Relaxed structures: Ir4C

In Ir4C, every Ir atom was replaced by Fe, Ru, Pd or Pt. Each began in the structure of Ir4C, and the atoms and the lattice relaxed within its symmetry.

Ru4C (Pm-3m), unstable to distortion according to a learned potential, relaxed in PBE:
{"group": "Pm-3m", "cell": {"a": 3.997}, "sites": [["C", "1b", 0.5, 0.5, 0.5], ["Ru", "1a", 0, 0, 0], ["Ru", "3c", 0, 0.5, 0.5]]}

Pt4C (Pm-3m), unstable to distortion according to a learned potential, relaxed in PBE:
{"group": "Pm-3m", "cell": {"a": 4.164}, "sites": [["C", "1b", 0.5, 0.5, 0.5], ["Pt", "1a", 0, 0, 0], ["Pt", "3c", 0, 0.5, 0.5]]}

Pt4C (Pm-3m), held on the lattice of Ir4C, relaxed in PBE:
{"group": "Pm-3m", "cell": {"a": 4.068}, "sites": [["C", "1b", 0.5, 0.5, 0.5], ["Pt", "1a", 0, 0, 0], ["Pt", "3c", 0, 0.5, 0.5]]}
